Crystal record: Na2FeCoAs2 (P-4m2)

This crystal was built from Na2MnCoAs2 (P-4m2; itself made from NaFeAs by substitution) by replacing Mn by Fe.

We optimised the atoms and lattice with plane-wave PBE in VASP, keeping the symmetry. For comparison we relaxed it with the machine-learned potential PET-OMat-S.

Computing times, on virtual CPUs of a shared server
Method | k-points | One run
PBE (VASP) | 10×10×6 | 2 min on 1 CPU
PET-OMat-S | n/a | under 1 s on 1 CPU
One run is the wall time to compute the 6-atom cell from scratch, at fixed geometry with those k-points, plus any analysis of its bands, orbitals and charges, which differs between methods.

The density of states is a broadened average over interpolated bands, and can be 20% or more from the value at the Fermi level itself. The properties listed below are for a state with no moment on Co or Fe.

Tetragonal, P-4m2 (No. 115), with a = 3.908 Å, c = 6.927 Å
Na 2g (0, 1/2, 0.346)
Fe 1b (1/2, 1/2, 0)
Co 1a (0, 0, 0)
As 2g (1/2, 0, 0.187)

At 0 K, PET-OMat-S finds no imaginary vibration in a supercell of 48 atoms.

Property | PBE | PET-OMat-S
Formation energy (eV/atom) | −0.328 | −0.320
Volume per atom (Å³) | 17.64 | 17.80
Bulk modulus (GPa) | n/a | 44
Density of states at E_F (states/eV per atom) | 0.46 | n/a

It has no band gap in PBE, and the states at the Fermi level are mainly Fe d and Co d.